Relaxed structures: Si2GeO6

Biaxial strain was applied to Si2GeO6 in the (100) plane. Positive strain is tensile. Indices refer to the conventional cell of the ordered crystal (C222). On the hexagonal axes of the simpler crystal in which Ge and Si aren't told apart, (100) is of the type {11-20}. The atoms and the rest of the lattice relaxed, so that the only stress is the imposed one.

Si2GeO6 (C222), -1.2% biaxial strain in the (100) plane, relaxed in PBEsol (GPAW):
{"group": "C222", "cell": {"a": 5.234, "b": 8.974, "c": 5.627}, "sites": [["Ge", "2c", 0, 0.5, 0.5], ["O", "4g", 0, 0.2182, 0], ["O", "8l", 0.213, 0.398, 0.6745], ["Si", "4k", 0.25, 0.25, 0.8376]]}

Si2GeO6 (C222), +1.2% biaxial strain in the (100) plane, relaxed in PBEsol (GPAW):
{"group": "C222", "cell": {"a": 5.111, "b": 9.192, "c": 5.763}, "sites": [["Ge", "2b", 0, 0.5, 0], ["O", "4h", 0, 0.2166, 0.5], ["O", "8l", 0.2086, 0.3945, 0.1731], ["Si", "4k", 0.25, 0.25, 0.3342]]}

Si2GeO6 (C222), +2.4% biaxial strain in the (100) plane, relaxed in PBEsol (GPAW):
{"group": "C222", "cell": {"a": 5.049, "b": 9.301, "c": 5.832}, "sites": [["Ge", "2b", 0, 0.5, 0], ["O", "4h", 0, 0.2154, 0.5], ["O", "8l", 0.2058, 0.3929, 0.1728], ["Si", "4k", 0.25, 0.25, 0.3329]]}

Si2GeO6 (C222), +2.4% biaxial strain in the (100) plane, other dimensions held, relaxed in PBEsol (GPAW):
{"group": "C222", "cell": {"a": 5.172, "b": 9.301, "c": 5.832}, "sites": [["Ge", "2b", 0, 0.5, 0], ["O", "4h", 0, 0.2179, 0.5], ["O", "8l", 0.202, 0.3927, 0.1738], ["Si", "4k", 0.25, 0.25, 0.3353]]}
